Relaxed structures: C18H10Te4

In C18H10Te4, every Te atom was replaced by S or Se. Each began in the structure of C18H10Te4, and the atoms and the lattice relaxed within its symmetry.

C18H10S4 (P-1), relaxed in r2SCAN+D3(BJ):
{"group": "P-1", "cell": {"a": 7.266, "b": 7.273, "c": 8.13, "alpha": 114.9, "beta": 91.21, "gamma": 97.66}, "sites": [["C", "2i", 0.1257, 0.6854, 0.4057], ["C", "2i", 0.1461, 0.8284, 0.5855], ["C", "2i", 0.1874, 0.7414, 0.2688], ["C", "2i", 0.2294, 0.029, 0.6279], ["C", "2i", 0.2581, 0.1958, 0.8088], ["C", "2i", 0.2715, 0.9396, 0.3094], ["C", "2i", 0.2924, 0.0858, 0.4906], ["C", "2i", 0.3742, 0.2995, 0.5604], ["C", "2i", 0.4576, 0.3965, 0.4631], ["H", "2i", 0.0628, 0.5283, 0.3687], ["H", "2i", 0.0994, 0.7904, 0.6948], ["H", "2i", 0.1692, 0.6266, 0.1291], ["H", "2i", 0.3176, 0.9792, 0.2011], ["H", "2i", 0.4586, 0.305, 0.3178], ["S", "2i", 0.2055, 0.1849, 0.0006], ["S", "2i", 0.3604, 0.4203, 0.7962]]}

C18H10S4 (P-1), relaxed in rVV10:
{"group": "P-1", "cell": {"a": 7.193, "b": 7.365, "c": 8.146, "alpha": 115.82, "beta": 90.16, "gamma": 99.07}, "sites": [["C", "2i", 0.1239, 0.676, 0.3988], ["C", "2i", 0.1464, 0.8197, 0.5815], ["C", "2i", 0.1834, 0.7338, 0.2611], ["C", "2i", 0.2291, 0.023, 0.6263], ["C", "2i", 0.2589, 0.1902, 0.8099], ["C", "2i", 0.2672, 0.9344, 0.3038], ["C", "2i", 0.2901, 0.0815, 0.488], ["C", "2i", 0.3725, 0.2971, 0.5599], ["C", "2i", 0.4569, 0.3955, 0.4624], ["H", "2i", 0.0619, 0.5169, 0.3602], ["H", "2i", 0.1017, 0.7801, 0.6914], ["H", "2i", 0.1634, 0.6187, 0.1189], ["H", "2i", 0.3116, 0.9754, 0.1947], ["H", "2i", 0.4574, 0.3033, 0.3148], ["S", "2i", 0.2083, 0.177, 0.0036], ["S", "2i", 0.3602, 0.4188, 0.7997]]}

C18H10Se4 (P-1), held on the lattice of C18H10Te4, relaxed in r2SCAN+D3(BJ):
{"group": "P-1", "cell": {"a": 7.032, "b": 7.373, "c": 8.796, "alpha": 111.56, "beta": 90.05, "gamma": 100.97}, "sites": [["C", "2i", 0.1348, 0.2662, 0.5931], ["C", "2i", 0.1585, 0.2311, 0.4298], ["C", "2i", 0.1828, 0.4601, 0.7108], ["C", "2i", 0.2307, 0.3905, 0.3816], ["C", "2i", 0.2562, 0.6194, 0.666], ["C", "2i", 0.261, 0.3703, 0.2147], ["C", "2i", 0.2817, 0.5866, 0.5008], ["C", "2i", 0.3629, 0.7377, 0.4384], ["C", "2i", 0.4525, 0.9292, 0.5307], ["H", "2i", 0.0822, 0.1437, 0.632], ["H", "2i", 0.1243, 0.0824, 0.3362], ["H", "2i", 0.1627, 0.4851, 0.8385], ["H", "2i", 0.2933, 0.7682, 0.7589], ["H", "2i", 0.4539, 0.9733, 0.6631], ["Se", "2i", 0.2253, 0.1438, 0.0362], ["Se", "2i", 0.3515, 0.6237, 0.2059]]}

C18H10Se4 (P-1), held on the lattice of C18H10Te4, relaxed in rVV10:
{"group": "P-1", "cell": {"a": 7.082, "b": 7.28, "c": 8.685, "alpha": 69.34, "beta": 89.84, "gamma": 80.98}, "sites": [["C", "2i", 0.1348, 0.736, 0.5967], ["C", "2i", 0.1573, 0.7687, 0.4308], ["C", "2i", 0.184, 0.5433, 0.7155], ["C", "2i", 0.2296, 0.6084, 0.3806], ["C", "2i", 0.2572, 0.3831, 0.669], ["C", "2i", 0.2583, 0.627, 0.2113], ["C", "2i", 0.2819, 0.4134, 0.5011], ["C", "2i", 0.3628, 0.2605, 0.4379], ["C", "2i", 0.4529, 0.0718, 0.5308], ["H", "2i", 0.0822, 0.8596, 0.6368], ["H", "2i", 0.1219, 0.9168, 0.3366], ["H", "2i", 0.1644, 0.5203, 0.8451], ["H", "2i", 0.2952, 0.2351, 0.7628], ["H", "2i", 0.455, 0.0315, 0.6649], ["Se", "2i", 0.2193, 0.8548, 0.0293], ["Se", "2i", 0.3496, 0.3705, 0.2002]]}
